Relaxed structures: In3PAs2

One point defect at a time was put into In3PAs2: P-on-As antisite (site 1 of 2); In vacancy (next to 1 As and 3 P); In vacancy (next to 3 As and 1 P). The perfect cell has 24 atoms. Its lattice was held, and the atoms relaxed.

A neutral P-on-As antisite (site 1 of 2) in In3PAs2 (P3m1), 24-atom cell, relaxed in PBE (Quantum ESPRESSO):
{"group": "P3m1", "cell": {"a": 8.643, "c": 10.59}, "sites": [["As", "1b", "1/3", "2/3", 0.3294], ["As", "3d", 0.3319, 0.1659, 0.3325], ["As", "3d", 0.5003, 0.0005, 0.6701], ["In", "1a", 0, 0, 0.9165], ["In", "1b", "1/3", "2/3", 0.5829], ["In", "1c", "2/3", "1/3", 0.2463], ["In", "3d", 0.1662, 0.3323, 0.2421], ["In", "3d", 0.3264, 0.1632, 0.5856], ["In", "3d", 0.5001, 0.0001, 0.9231], ["P", "1a", 0, 0, 0.67], ["P", "1c", "2/3", "1/3", 0.0013], ["P", "3d", 0.1659, 0.3318, 0.9977]]}

A neutral In vacancy (next to 1 As and 3 P) in In3PAs2 (P3m1), 24-atom cell, relaxed in PBE (Quantum ESPRESSO):
{"group": "P3m1", "cell": {"a": 8.643, "c": 10.59}, "sites": [["As", "1b", "1/3", "2/3", 0.7053], ["As", "1c", "2/3", "1/3", 0.3268], ["As", "3d", 0.1685, 0.3371, 0.3319], ["As", "3d", 0.3312, 0.1656, 0.6703], ["In", "1a", 0, 0, 0.244], ["In", "1c", "2/3", "1/3", 0.5826], ["In", "3d", 0.002, 0.501, 0.232], ["In", "3d", 0.174, 0.348, 0.5883], ["In", "3d", 0.3407, 0.1704, 0.9274], ["P", "1a", 0, 0, 0.998], ["P", "3d", 0.013, 0.5065, 0.9902]]}

A neutral In vacancy (next to 3 As and 1 P) in In3PAs2 (P3m1), 24-atom cell, relaxed in PBE (Quantum ESPRESSO):
{"group": "P3m1", "cell": {"a": 8.643, "c": 10.59}, "sites": [["As", "1b", "1/3", "2/3", 0.6647], ["As", "1c", "2/3", "1/3", 0.3307], ["As", "3d", 0.1502, 0.3004, 0.3209], ["As", "3d", 0.3296, 0.1648, 0.6718], ["In", "1b", "1/3", "2/3", 0.9221], ["In", "1c", "2/3", "1/3", 0.5863], ["In", "3d", 0.008, 0.504, 0.2481], ["In", "3d", 0.1656, 0.3313, 0.5731], ["In", "3d", 0.324, 0.162, 0.93], ["P", "1a", 0, 0, 0.0193], ["P", "3d", 0.5003, 0.0005, 0.0006]]}
